Crystal record: Rb2NaTa3S9 (P-3m1)

This crystal was built from K2NaTa3O9 (P-3m1; itself made from KTaO3 by substitution) by replacing K by Rb, then replacing O by S.

Method
r2SCAN: meta-GGA DFT (VASP), gave the structure
PBEsol: plane-wave DFT (Quantum ESPRESSO), relaxed for itself
SevenNet-0: machine-learned potential, relaxed for itself

Computing times, on virtual CPUs of a shared Intel Xeon server
Method | k-points | One run
r2SCAN (VASP) | 6×6×4 | not given
PBEsol (Quantum ESPRESSO) | 6×6×4 | 4.4 min on 8 CPUs
TM (VASP) | 6×6×4 | not given
HSE06 (VASP) | 3×3×2 | not given
SevenNet-0 | n/a | under 1 s on 1 CPU
One run is the wall time to compute the 15-atom cell from scratch, at fixed geometry with those k-points, plus any analysis of its bands, orbitals and charges, which differs between methods.

A machine-learned potential finds that this structure, once disturbed, distorts and gains at least 71 meV per atom. The formation energy's elemental references include the S8 molecule. The density of states is a broadened average over interpolated bands, and can be 20% or more from the value at the Fermi level itself.

Structure
The crystal is trigonal (P-3m1). Its primitive cell in extended XYZ format, in Å:
15
Lattice="-3.429 5.9392 0 -3.429 -5.9392 0 0 0 8.3957" pbc="T T T"
S -1.715 2.97 4.198
S -5.154 -0.984 6.976
S -3.429 0 4.198
S -5.154 0.984 1.419
S -1.715 -2.97 4.198
S -3.429 3.972 1.419
S -1.704 -0.984 6.976
S -1.704 0.984 1.419
S -3.429 -3.972 6.976
Na 0 0 4.198
Rb -3.429 -1.98 1.392
Rb -3.429 1.98 7.004
Ta -3.429 -1.98 5.591
Ta -3.429 1.98 2.804
Ta 0 0 0

Properties
Property | Method and value
Formation energy (eV/atom) | r2SCAN gives −1.125, PBEsol gives −0.995, SevenNet-0 gives −0.918
Volume per atom (Å³) | r2SCAN gives 22.80, PBEsol gives 22.27, SevenNet-0 gives 22.74
Bulk modulus (GPa) | SevenNet-0 gives 71
Density of states within 0.4 eV of E_F (states/eV per atom) | r2SCAN gives 0.28, PBEsol gives 0.32

It has no band gap in r2SCAN, and the states at the Fermi level are mainly S p and Ta d.

Stability
At 0 K, SevenNet-0 finds it unstable, with imaginary vibration at the zone centre (down to 138i cm⁻¹).